Relaxed structures: MgPdAuZn

The outermost plane of Au on both faces of a (110) film of MgPdAuZn was replaced by Cu, Ag or Pt. The film has 24 atoms in its cell. They relaxed, at the in-plane lattice that an earlier step gave it.

A (110) film of MgPdAuZn, about 13 Å thick, relaxed in PBEsol:
24
Lattice="6.2522 0 0 0 4.421 0 0 0 24.0538" pbc="T T F"
Mg 3.142 2.211 6.322
Zn 6.233 2.211 6.522
Au 1.496 0 6.568
Pd 4.748 0 6.676
Zn 3.117 0 8.699
Pd 1.604 2.211 8.714
Au 4.647 2.211 8.703
Mg 0.008 0 8.784
Au 1.591 0 10.925
Pd 4.671 0 10.921
Zn 0.001 2.211 10.897
Mg 3.131 2.211 10.946
Mg 0.005 0 13.108
Pd 1.545 2.211 13.132
Au 4.717 2.211 13.129
Zn 3.127 0 13.157
Pd 4.73 0 15.34
Mg 3.134 2.211 15.27
Au 1.521 0 15.351
Zn 6.243 2.211 15.355
Pd 1.621 2.211 17.378
Zn 3.107 0 17.532
Au 4.622 2.211 17.486
Mg 0.015 0 17.731

A (110) film of MgPdAuZn, about 13 Å thick, relaxed in r2SCAN:
24
Lattice="6.2522 0 0 0 4.421 0 0 0 24.0538" pbc="T T F"
Mg 3.141 2.211 6.282
Au 1.504 0 6.504
Zn 6.23 2.211 6.467
Pd 4.741 0 6.618
Mg 0.009 0 8.739
Zn 3.117 0 8.663
Pd 1.6 2.211 8.694
Au 4.651 2.211 8.68
Au 1.584 0 10.906
Pd 4.679 0 10.905
Mg 3.134 2.211 10.94
Zn 6.25 2.211 10.897
Mg 0.008 0 13.114
Pd 1.553 2.211 13.149
Au 4.711 2.211 13.148
Zn 3.124 0 13.157
Mg 3.135 2.211 15.315
Au 1.525 0 15.374
Pd 4.726 0 15.359
Zn 6.243 2.211 15.391
Pd 1.614 2.211 17.436
Zn 3.104 0 17.587
Au 4.63 2.211 17.55
Mg 0.015 0 17.772

A (110) film of MgPdAuZn, about 13 Å thick, with Cu for the outermost Au, relaxed in PBEsol:
24
Lattice="6.2522 0 0 0 4.421 0 0 0 24.4094" pbc="T T F"
Mg 3.174 2.211 6.537
Zn 0.022 2.211 6.7
Cu 1.405 0 6.913
Pd 4.844 0 6.879
Zn 3.091 0 8.843
Pd 1.607 2.211 8.758
Au 4.648 2.211 8.89
Mg 0.005 0 9.034
Zn 0.011 2.211 11.045
Pd 4.643 0 11.121
Mg 3.098 2.211 11.08
Au 1.589 0 11.152
Mg 6.225 0 13.329
Pd 1.516 2.211 13.288
Au 4.715 2.211 13.257
Zn 3.137 0 13.364
Mg 3.131 2.211 15.376
Au 1.522 0 15.52
Zn 6.217 2.211 15.566
Pd 4.733 0 15.651
Pd 1.718 2.211 17.53
Cu 4.531 2.211 17.496
Zn 3.148 0 17.709
Mg 0.047 0 17.872

A (110) film of MgPdAuZn, about 13 Å thick, with Cu for the outermost Au, relaxed in r2SCAN:
24
Lattice="6.2522 0 0 0 4.421 0 0 0 24.4094" pbc="T T F"
Mg 3.179 2.211 6.499
Zn 0.026 2.211 6.646
Pd 4.843 0 6.824
Cu 1.413 0 6.862
Pd 1.603 2.211 8.72
Zn 3.09 0 8.805
Au 4.651 2.211 8.871
Mg 0.002 0 8.996
Zn 0.006 2.211 11.043
Au 1.578 0 11.135
Pd 4.647 0 11.109
Mg 3.098 2.211 11.07
Mg 6.224 0 13.339
Pd 1.521 2.211 13.301
Au 4.705 2.211 13.274
Zn 3.132 0 13.367
Mg 3.128 2.211 15.413
Au 1.525 0 15.538
Zn 6.216 2.211 15.604
Pd 4.729 0 15.69
Cu 4.539 2.211 17.547
Pd 1.717 2.211 17.585
Zn 3.152 0 17.763
Mg 0.053 0 17.91

A (110) film of MgPdAuZn, about 13 Å thick, with Ag for the outermost Au, relaxed in PBEsol:
24
Lattice="6.2522 0 0 0 4.421 0 0 0 24.4094" pbc="T T F"
Mg 3.215 2.211 6.478
Ag 1.489 0 6.716
Zn 6.19 2.211 6.696
Pd 4.741 0 6.876
Pd 1.617 2.211 8.769
Zn 3.109 0 8.904
Au 4.649 2.211 8.898
Mg 0.017 0 8.984
Au 1.577 0 11.139
Pd 4.667 0 11.112
Zn 0.016 2.211 11.052
Mg 3.101 2.211 11.091
Mg 6.227 0 13.318
Pd 1.541 2.211 13.297
Au 4.703 2.211 13.27
Zn 3.142 0 13.357
Mg 3.143 2.211 15.426
Au 1.523 0 15.511
Zn 6.235 2.211 15.505
Pd 4.743 0 15.64
Pd 1.615 2.211 17.534
Zn 3.064 0 17.713
Ag 4.615 2.211 17.694
Mg 0.089 0 17.932

A (110) film of MgPdAuZn, about 13 Å thick, with Ag for the outermost Au, relaxed in r2SCAN:
24
Lattice="6.2522 0 0 0 4.421 0 0 0 24.4094" pbc="T T F"
Mg 3.225 2.211 6.428
Ag 1.493 0 6.647
Zn 6.183 2.211 6.637
Pd 4.736 0 6.824
Pd 1.616 2.211 8.717
Zn 3.109 0 8.876
Au 4.655 2.211 8.871
Mg 0.018 0 8.952
Zn 0.013 2.211 11.043
Au 1.569 0 11.13
Pd 4.672 0 11.106
Mg 3.101 2.211 11.074
Mg 6.227 0 13.336
Pd 1.545 2.211 13.304
Au 4.695 2.211 13.279
Zn 3.139 0 13.366
Au 1.529 0 15.538
Mg 3.144 2.211 15.458
Zn 6.235 2.211 15.533
Pd 4.742 0 15.692
Pd 1.609 2.211 17.585
Zn 3.056 0 17.772
Ag 4.619 2.211 17.763
Mg 0.099 0 17.982

A (110) film of MgPdAuZn, about 13 Å thick, with Pt for the outermost Au, relaxed in PBEsol:
24
Lattice="6.2522 0 0 0 4.421 0 0 0 24.4094" pbc="T T F"
Mg 3.063 2.211 6.508
Zn 0.07 2.211 6.686
Pt 1.479 0 6.882
Pd 4.779 0 6.871
Au 4.645 2.211 8.844
Zn 3.104 0 8.868
Pd 1.599 2.211 8.907
Mg 0.006 0 8.991
Au 1.59 0 11.13
Pd 4.666 0 11.112
Zn 0 2.211 11.062
Mg 3.134 2.211 11.099
Mg 0.008 0 13.31
Zn 3.126 0 13.348
Pd 1.54 2.211 13.297
Au 4.717 2.211 13.279
Mg 3.132 2.211 15.418
Pd 4.725 0 15.502
Zn 6.23 2.211 15.541
Au 1.519 0 15.565
Pd 1.653 2.211 17.539
Pt 4.605 2.211 17.528
Zn 3.196 0 17.723
Mg 6.189 0 17.902

A (110) film of MgPdAuZn, about 13 Å thick, with Pt for the outermost Au, relaxed in r2SCAN:
24
Lattice="6.2522 0 0 0 4.421 0 0 0 24.4094" pbc="T T F"
Mg 3.063 2.211 6.472
Zn 0.072 2.211 6.634
Pt 1.488 0 6.828
Pd 4.771 0 6.814
Zn 3.101 0 8.828
Au 4.648 2.211 8.824
Mg 0.009 0 8.944
Pd 1.593 2.211 8.891
Au 1.583 0 11.112
Pd 4.674 0 11.089
Zn -0.001 2.211 11.063
Mg 3.134 2.211 11.095
Mg 0.008 0 13.314
Zn 3.126 0 13.347
Pd 1.547 2.211 13.321
Au 4.709 2.211 13.297
Pd 4.72 0 15.518
Mg 3.135 2.211 15.465
Au 1.522 0 15.585
Zn 6.227 2.211 15.582
Pd 1.645 2.211 17.595
Pt 4.614 2.211 17.582
Zn 3.198 0 17.775
Mg 6.189 0 17.937
